Trigonal Hf3Pt2 from first principles

Hf3Pt2 was derived from Sc3Pt2 (P-3m1) by replacing Sc by Hf.

Method
We optimised the atoms and lattice with plane-wave r2SCAN in our DFT code, keeping the symmetry. For comparison we relaxed it with PBEsol (our DFT code) and the machine-learned potential PET-MAD-S 1.6.

Computing times, on virtual CPUs of a shared AMD EPYC server
Method | k-points | One run
r2SCAN (our DFT code) | 10×10×7 | 52 s on 1 CPU
r2SCAN (VASP) | 10×10×7 | not given
PBEsol (our DFT code) | 10×10×7 | 35 s on 1 CPU
rSCAN (VASP) | 10×10×7 | not given
MS-B86bl (VASP) | 10×10×7 | not given
HSE06 (our DFT code) | 8×8×6 | 35 s on 6 CPUs
PET-MAD-S 1.6 | n/a | under 1 s on 1 CPU
One run is the wall time to compute the 5-atom cell from scratch, at fixed geometry with those k-points, plus any analysis of its bands, orbitals and charges, which differs between methods.

The density of states is a broadened average over interpolated bands, and can be 20% or more from the value at the Fermi level itself.

Structure
{"space_group": "P-3m1 (No. 164)", "abc_angstrom": [4.507, 4.507, 5.982], "angles": [90, 90, 120], "sites": [["Hf", "1a", 0, 0, 0], ["Hf", "2d", 0.3333, 0.6667, 0.3323], ["Pt", "2d", 0.6667, 0.3333, 0.215]]}

Properties
Property | r2SCAN | PBEsol | PET-MAD-S 1.6
Formation energy (eV/atom) | −0.781 | −0.684 | −0.796
Volume per atom (Å³) | 21.04 | 20.51 | 20.85
Bulk modulus (GPa) | n/a | 144 | 139
Density of states at E_F (states/eV per atom) | 0.88 | 0.94 | n/a
Shear modulus (GPa) | n/a | 24 | 19
Debye temperature from elasticity (K) | n/a | 158 | 141
Highest phonon at Γ (cm⁻¹) | 146 | 142 | 146

It has no band gap in r2SCAN. It has none in HSE06 either.

Stability
At 0 K, r2SCAN finds no imaginary vibration at the zone centre, though the hybrid HSE06 in our DFT code finds it unstable against strain.